Relaxed structures: CdSe

A uniaxial stress strained CdSe along [1-100]. Positive strain is tensile. The atoms and the rest of the lattice relaxed, so that the only stress is the imposed one.

CdSe (P63mc), relaxed in OFR2 (VASP):
{"group": "P6_3mc", "cell": {"a": 4.309, "c": 7.031}, "sites": [["Cd", "2b", "1/3", "2/3", 0.0005], ["Se", "2b", "1/3", "2/3", 0.3763]]}

CdSe (P63mc), relaxed in optB88-vdW (CP2K):
{"group": "P6_3mc", "cell": {"a": 4.39, "c": 7.187}, "sites": [["Cd", "2b", "1/3", "2/3", 0.0009], ["Se", "2b", "1/3", "2/3", 0.3759]]}

CdSe (P63mc), -2.4% uniaxial strain along [1-100], relaxed in HSE06 (our DFT code):
{"group": "Cmc2_1", "cell": {"a": 4.398, "b": 7.349, "c": 7.124}, "sites": [["Cd", "4a", 0, 0.3342, 0.9984], ["Se", "4a", 0, 0.3273, 0.6248]]}

CdSe (P63mc), -2.4% uniaxial strain along [1-100], relaxed in PBEsol (our DFT code):
{"group": "Cmc2_1", "cell": {"a": 4.355, "b": 7.272, "c": 7.057}, "sites": [["Cd", "4a", 0, 0.3348, 0.9982], ["Se", "4a", 0, 0.3264, 0.625]]}

CdSe (P63mc), -2.4% uniaxial strain along [1-100], relaxed in r2SCAN (our DFT code):
{"group": "Cmc2_1", "cell": {"a": 4.394, "b": 7.337, "c": 7.112}, "sites": [["Cd", "4a", 0, 0.3347, 0.9983], ["Se", "4a", 0, 0.3265, 0.6249]]}

CdSe (P63mc), -2.4% uniaxial strain along [1-100], relaxed in OFR2 (VASP):
{"group": "Cmc2_1", "cell": {"a": 4.362, "b": 7.283, "c": 7.065}, "sites": [["Cd", "4a", 0, 0.3346, 0.9982], ["Se", "4a", 0, 0.3264, 0.625]]}

CdSe (P63mc), -2.4% uniaxial strain along [1-100], relaxed in optB88-vdW (CP2K):
{"group": "Cmc2_1", "cell": {"a": 4.447, "b": 7.421, "c": 7.221}, "sites": [["Cd", "4a", 0, 0.3358, 0.9978], ["Se", "4a", 0, 0.3254, 0.6254]]}

CdSe (P63mc), -1.2% uniaxial strain along [1-100], relaxed in HSE06 (our DFT code):
{"group": "Cmc2_1", "cell": {"a": 4.372, "b": 7.44, "c": 7.107}, "sites": [["Cd", "4a", 0, 0.3337, 0.999], ["Se", "4a", 0, 0.3305, 0.6242]]}

CdSe (P63mc), -1.2% uniaxial strain along [1-100], relaxed in PBEsol (our DFT code):
{"group": "Cmc2_1", "cell": {"a": 4.328, "b": 7.362, "c": 7.04}, "sites": [["Cd", "4a", 0, 0.334, 0.9988], ["Se", "4a", 0, 0.33, 0.6244]]}

CdSe (P63mc), -1.2% uniaxial strain along [1-100], relaxed in r2SCAN (our DFT code):
{"group": "Cmc2_1", "cell": {"a": 4.366, "b": 7.427, "c": 7.097}, "sites": [["Cd", "4a", 0, 0.3339, 0.9989], ["Se", "4a", 0, 0.3301, 0.6243]]}

CdSe (P63mc), -1.2% uniaxial strain along [1-100], relaxed in OFR2 (VASP):
{"group": "Cmc2_1", "cell": {"a": 4.334, "b": 7.372, "c": 7.051}, "sites": [["Cd", "4a", 0, 0.3338, 0.9988], ["Se", "4a", 0, 0.3301, 0.6244]]}

CdSe (P63mc), -1.2% uniaxial strain along [1-100], relaxed in optB88-vdW (CP2K):
{"group": "Cmc2_1", "cell": {"a": 4.418, "b": 7.513, "c": 7.205}, "sites": [["Cd", "4a", 0, 0.3343, 0.9985], ["Se", "4a", 0, 0.3297, 0.6247]]}

CdSe (P63mc), +1.2% uniaxial strain along [1-100], relaxed in HSE06 (our DFT code):
{"group": "Cmc2_1", "cell": {"a": 4.324, "b": 7.62, "c": 7.067}, "sites": [["Cd", "4a", 0, 0.3331, 0.5003], ["Se", "4a", 0, 0.3359, 0.1229]]}

CdSe (P63mc), +1.2% uniaxial strain along [1-100], relaxed in PBEsol (our DFT code):
{"group": "Cmc2_1", "cell": {"a": 4.277, "b": 7.54, "c": 7.001}, "sites": [["Cd", "4a", 0, 0.3328, 0.5001], ["Se", "4a", 0, 0.3363, 0.1231]]}

CdSe (P63mc), +1.2% uniaxial strain along [1-100], relaxed in r2SCAN (our DFT code):
{"group": "Cmc2_1", "cell": {"a": 4.315, "b": 7.607, "c": 7.057}, "sites": [["Cd", "4a", 0, 0.3329, 0.5002], ["Se", "4a", 0, 0.3362, 0.123]]}

CdSe (P63mc), +1.2% uniaxial strain along [1-100], relaxed in OFR2 (VASP):
{"group": "Cmc2_1", "cell": {"a": 4.282, "b": 7.552, "c": 7.009}, "sites": [["Cd", "4a", 0, 0.3327, 0.5001], ["Se", "4a", 0, 0.3365, 0.1231]]}

CdSe (P63mc), +1.2% uniaxial strain along [1-100], relaxed in optB88-vdW (CP2K):
{"group": "Cmc2_1", "cell": {"a": 4.364, "b": 7.695, "c": 7.167}, "sites": [["Cd", "4a", 0, 0.3327, 0.4997], ["Se", "4a", 0, 0.3364, 0.1235]]}

CdSe (P63mc), +2.4% uniaxial strain along [1-100], relaxed in HSE06 (our DFT code):
{"group": "Cmc2_1", "cell": {"a": 4.302, "b": 7.711, "c": 7.046}, "sites": [["Cd", "4a", 0, 0.3328, 0.5009], ["Se", "4a", 0, 0.3384, 0.1223]]}

CdSe (P63mc), +2.4% uniaxial strain along [1-100], relaxed in PBEsol (our DFT code):
{"group": "Cmc2_1", "cell": {"a": 4.254, "b": 7.63, "c": 6.979}, "sites": [["Cd", "4a", 0, 0.3324, 0.5008], ["Se", "4a", 0, 0.3391, 0.1224]]}

CdSe (P63mc), +2.4% uniaxial strain along [1-100], relaxed in r2SCAN (our DFT code):
{"group": "Cmc2_1", "cell": {"a": 4.292, "b": 7.697, "c": 7.035}, "sites": [["Cd", "4a", 0, 0.3326, 0.5009], ["Se", "4a", 0, 0.3389, 0.1223]]}

CdSe (P63mc), +2.4% uniaxial strain along [1-100], relaxed in OFR2 (VASP):
{"group": "Cmc2_1", "cell": {"a": 4.257, "b": 7.641, "c": 6.987}, "sites": [["Cd", "4a", 0, 0.3321, 0.5008], ["Se", "4a", 0, 0.3395, 0.1224]]}

CdSe (P63mc), +2.4% uniaxial strain along [1-100], relaxed in optB88-vdW (CP2K):
{"group": "Cmc2_1", "cell": {"a": 4.34, "b": 7.786, "c": 7.144}, "sites": [["Cd", "4a", 0, 0.3322, 0.5003], ["Se", "4a", 0, 0.3392, 0.1229]]}

CdSe (P63mc), +2.4% uniaxial strain along [1-100], other dimensions held, relaxed in HSE06 (our DFT code):
{"group": "Cmc2_1", "cell": {"a": 4.347, "b": 7.711, "c": 7.088}, "sites": [["Cd", "4a", 0, 0.333, 0.5008], ["Se", "4a", 0, 0.3367, 0.1224]]}

CdSe (P63mc), +2.4% uniaxial strain along [1-100], other dimensions held, relaxed in PBEsol (our DFT code):
{"group": "Cmc2_1", "cell": {"a": 4.302, "b": 7.63, "c": 7.022}, "sites": [["Cd", "4a", 0, 0.3328, 0.5007], ["Se", "4a", 0, 0.3371, 0.1225]]}

CdSe (P63mc), +2.4% uniaxial strain along [1-100], other dimensions held, relaxed in r2SCAN (our DFT code):
{"group": "Cmc2_1", "cell": {"a": 4.34, "b": 7.697, "c": 7.078}, "sites": [["Cd", "4a", 0, 0.3329, 0.5008], ["Se", "4a", 0, 0.337, 0.1224]]}

CdSe (P63mc), +2.4% uniaxial strain along [1-100], other dimensions held, relaxed in OFR2 (VASP):
{"group": "Cmc2_1", "cell": {"a": 4.308, "b": 7.641, "c": 7.034}, "sites": [["Cd", "4a", 0, 0.3328, 0.5007], ["Se", "4a", 0, 0.3371, 0.1225]]}

CdSe (P63mc), +2.4% uniaxial strain along [1-100], other dimensions held, relaxed in optB88-vdW (CP2K):
{"group": "Cmc2_1", "cell": {"a": 4.39, "b": 7.786, "c": 7.186}, "sites": [["Cd", "4a", 0, 0.3327, 0.5003], ["Se", "4a", 0, 0.3371, 0.1229]]}
